Relaxed structures: Ti2RhSi2

Films of Ti2RhSi2 with (100) faces were cut to different thicknesses. Each has the bulk's composition, and bare surfaces. Indices refer to the conventional cell of the ordered crystal (P4/mbm). The in-plane lattice was held at the bulk's, and all atoms relaxed.

Ti2RhSi2 (P4/mbm), relaxed in PBEsol:
{"group": "P4/mbm", "cell": {"a": 6.091, "c": 3.856}, "sites": [["Rh", "2b", 0, 0, 0.5], ["Si", "4h", 0.1382, 0.3618, 0.5], ["Ti", "4g", 0.1638, 0.6638, 0]]}

Ti2RhSi2 (P4/mbm), relaxed in r2SCAN+SOC:
{"group": "P4/mbm", "cell": {"a": 6.108, "c": 3.892}, "sites": [["Rh", "2b", 0, 0, 0.5], ["Si", "4h", 0.1379, 0.3621, 0.5], ["Ti", "4g", 0.1638, 0.6638, 0]]}

The (100) surface of Ti2RhSi2 (P4/mbm), 6.1 Å film, relaxed in r2SCAN:
10
Lattice="6.1078 0 0 0 3.8919 0 0 0 18.0404" pbc="T T F"
Si 2.221 1.946 6.487
Ti 4.28 0 6.683
Rh 6.091 1.946 7.563
Si 3.807 1.946 8.287
Ti 1.924 0 8.38
Ti 4.978 0 9.66
Si 0.753 1.946 9.753
Rh 3.037 1.946 10.477
Ti 1.226 0 11.358
Si 5.275 1.946 11.553

The (100) surface of Ti2RhSi2 (P4/mbm), 6.1 Å film, relaxed in PBEsol:
10
Lattice="6.0913 0 0 0 3.8563 0 0 0 18.0404" pbc="T T F"
Si 2.201 1.928 6.504
Ti 4.3 0 6.711
Rh 6.058 1.928 7.548
Si 3.783 1.928 8.301
Ti 1.932 0 8.399
Ti 4.978 0 9.642
Si 0.737 1.928 9.739
Rh 3.013 1.928 10.492
Ti 1.255 0 11.329
Si 5.246 1.928 11.537

The (100) surface of Ti2RhSi2 (P4/mbm), 6.1 Å film, relaxed in r2SCAN+SOC:
10
Lattice="6.1084 0 0 0 3.8915 0 0 0 18.0404" pbc="T T F"
Si 2.22 1.946 6.488
Ti 4.285 0 6.685
Rh 6.089 1.946 7.562
Si 3.805 1.946 8.288
Ti 1.925 0 8.381
Ti 4.979 0 9.66
Si 0.751 1.946 9.752
Rh 3.035 1.946 10.479
Ti 1.231 0 11.355
Si 5.274 1.946 11.552

The (100) surface of Ti2RhSi2 (P4/mbm), 9.1 Å film, relaxed in r2SCAN:
15
Lattice="6.1078 0 0 0 3.8919 0 0 0 21.086" pbc="T T F"
Si 2.243 1.946 6.494
Ti 4.354 0 6.668
Rh 6.094 1.946 7.547
Si 3.818 1.946 8.296
Ti 2.025 0 8.402
Ti 5.059 0 9.555
Si 0.843 1.946 9.71
Rh 3.054 1.946 10.543
Si 5.265 1.946 11.376
Ti 1.049 0 11.531
Ti 4.083 0 12.684
Si 2.29 1.946 12.79
Rh 0.014 1.946 13.539
Ti 1.754 0 14.418
Si 3.865 1.946 14.592

The (100) surface of Ti2RhSi2 (P4/mbm), 9.1 Å film, relaxed in PBEsol:
15
Lattice="6.0913 0 0 0 3.8563 0 0 0 21.086" pbc="T T F"
Si 2.234 1.928 6.504
Ti 4.351 0 6.687
Rh 6.079 1.928 7.546
Si 3.807 1.928 8.308
Ti 2.025 0 8.417
Ti 5.05 0 9.556
Si 0.843 1.928 9.713
Rh 3.046 1.928 10.543
Si 5.248 1.928 11.373
Ti 1.041 0 11.53
Ti 4.066 0 12.669
Si 2.284 1.928 12.778
Rh 0.012 1.928 13.54
Ti 1.74 0 14.399
Si 3.858 1.928 14.582

The (100) surface of Ti2RhSi2 (P4/mbm), 9.1 Å film, relaxed in r2SCAN+SOC:
15
Lattice="6.1084 0 0 0 3.8915 0 0 0 21.086" pbc="T T F"
Si 2.243 1.946 6.493
Ti 4.354 0 6.667
Rh 6.094 1.946 7.547
Si 3.817 1.946 8.296
Ti 2.025 0 8.402
Ti 5.059 0 9.554
Si 0.843 1.946 9.71
Rh 3.054 1.946 10.543
Si 5.265 1.946 11.376
Ti 1.049 0 11.532
Ti 4.084 0 12.684
Si 2.291 1.946 12.79
Rh 0.014 1.946 13.539
Ti 1.755 0 14.419
Si 3.866 1.946 14.593

The (100) surface of Ti2RhSi2 (P4/mbm), 12.2 Å film, relaxed in r2SCAN:
20
Lattice="6.1078 0 0 0 3.8919 0 0 0 24.1316" pbc="T T F"
Si 2.217 1.946 6.489
Ti 4.321 0 6.657
Rh 6.071 1.946 7.546
Si 3.794 1.946 8.289
Ti 2.008 0 8.399
Ti 5.046 0 9.53
Si 0.84 1.946 9.707
Rh 3.05 1.946 10.54
Si 5.262 1.946 11.38
Ti 0.983 0 11.526
Ti 4.037 0 12.606
Si 2.209 1.946 12.751
Rh 6.104 1.946 13.591
Si 3.894 1.946 14.425
Ti 1.992 0 14.602
Ti 5.062 0 15.732
Si 0.74 1.946 15.843
Rh 3.017 1.946 16.585
Ti 1.267 0 17.475
Si 5.271 1.946 17.643

The (100) surface of Ti2RhSi2 (P4/mbm), 12.2 Å film, relaxed in PBEsol:
20
Lattice="6.0913 0 0 0 3.8563 0 0 0 24.1316" pbc="T T F"
Si 2.207 1.928 6.503
Ti 4.317 0 6.681
Rh 6.054 1.928 7.548
Si 3.782 1.928 8.307
Ti 2.007 0 8.417
Ti 5.038 0 9.534
Si 0.837 1.928 9.712
Rh 3.037 1.928 10.547
Si 5.243 1.928 11.381
Ti 0.98 0 11.529
Ti 4.025 0 12.603
Si 2.197 1.928 12.751
Rh 6.083 1.928 13.585
Si 3.882 1.928 14.42
Ti 1.992 0 14.597
Ti 5.053 0 15.714
Si 0.736 1.928 15.824
Rh 3.009 1.928 16.584
Ti 1.272 0 17.451
Si 5.253 1.928 17.629

The (100) surface of Ti2RhSi2 (P4/mbm), 12.2 Å film, relaxed in r2SCAN+SOC:
20
Lattice="6.1084 0 0 0 3.8915 0 0 0 24.1316" pbc="T T F"
Si 2.217 1.946 6.488
Ti 4.321 0 6.656
Rh 6.072 1.946 7.547
Si 3.794 1.946 8.288
Ti 2.007 0 8.399
Ti 5.046 0 9.529
Si 0.84 1.946 9.707
Rh 3.051 1.946 10.54
Si 5.263 1.946 11.38
Ti 0.984 0 11.526
Ti 4.038 0 12.605
Si 2.209 1.946 12.751
Rh 6.105 1.946 13.592
Si 3.894 1.946 14.425
Ti 1.992 0 14.603
Ti 5.062 0 15.733
Si 0.74 1.946 15.844
Rh 3.018 1.946 16.585
Ti 1.267 0 17.475
Si 5.271 1.946 17.644
